VCu7 (P-6m2)

This crystal was built from VCo7 (P-6m2) by replacing Co by Ru, then replacing Ru by Cu.

How was it computed?
The geometry is from r2SCAN (our DFT code, 500 eV cutoff) under symmetry constraints. Values from the hybrid HSE06 (our DFT code) and PBEsol (our DFT code) follow a separate relaxation.

Computing times, on virtual CPUs of a shared AMD EPYC server
Method | k-points | One run
r2SCAN (our DFT code) | 8×8×8 | 2.5 min on 1 CPU
PBEsol (our DFT code) | 8×8×8 | 70 s on 1 CPU
mBEEF (VASP) | 8×8×8 | not given
r2SCAN (our DFT code, second run) | 8×8×8 | 88 s on 1 CPU
HSE06 (our DFT code) | 7×7×7 | 85 s on 12 CPUs
One run is the wall time to compute the 8-atom cell from scratch, at fixed geometry with those k-points, plus any analysis of its bands, orbitals and charges, which differs between methods.

r2SCAN tends to overstate a metal's moments. HSE06 tends to make a metal's bands too wide and its moments too large, so a GGA is often nearer to measurement. The density of states is a broadened average over interpolated bands, and can be 20% or more from the value at the Fermi level itself. Bulk VCu7 was computed with parallel spins. At its relaxed geometry under PBEsol, the lower of two antiparallel starts ends about 30 meV per magnetic atom higher, and no other order was tried. That test may not hold for r2SCAN, which finds much larger moments.

What does the calculation predict?
Property | r2SCAN | HSE06 | PBEsol
Formation energy (eV/atom) | 0.106 | 0.064 | 0.131
Spin moment per atom (μB) | 0.31 | 0.35 | 0.22
Volume per atom (Å³) | 11.95 | 12.57 | 11.69
Density of states at E_F (states/eV per atom) | 0.52 | 0.25 | 0.56
Highest phonon at Γ (cm⁻¹) | n/a | 260 | 279

It has no band gap in r2SCAN, and the states at the Fermi level are mainly V d and Cu d. It has none in HSE06 either.

What is known of its stability?
At 0 K, PBEsol finds no imaginary vibration at the zone centre. In r2SCAN it is unstable against its elements.

Where are the atoms?
data_VCu7
_symmetry_space_group_name_H-M 'P-6m2'
_symmetry_Int_Tables_number 187
_cell_length_a 5.135
_cell_length_b 5.135
_cell_length_c 4.186
_cell_angle_alpha 90
_cell_angle_beta 90
_cell_angle_gamma 120
loop_
_atom_site_label
_atom_site_fract_x
_atom_site_fract_y
_atom_site_fract_z
V1 0.6667 0.3333 0
Cu1 0 0 0.5
Cu2 0.1675 0.3351 0
Cu3 0.0055 0.5027 0.5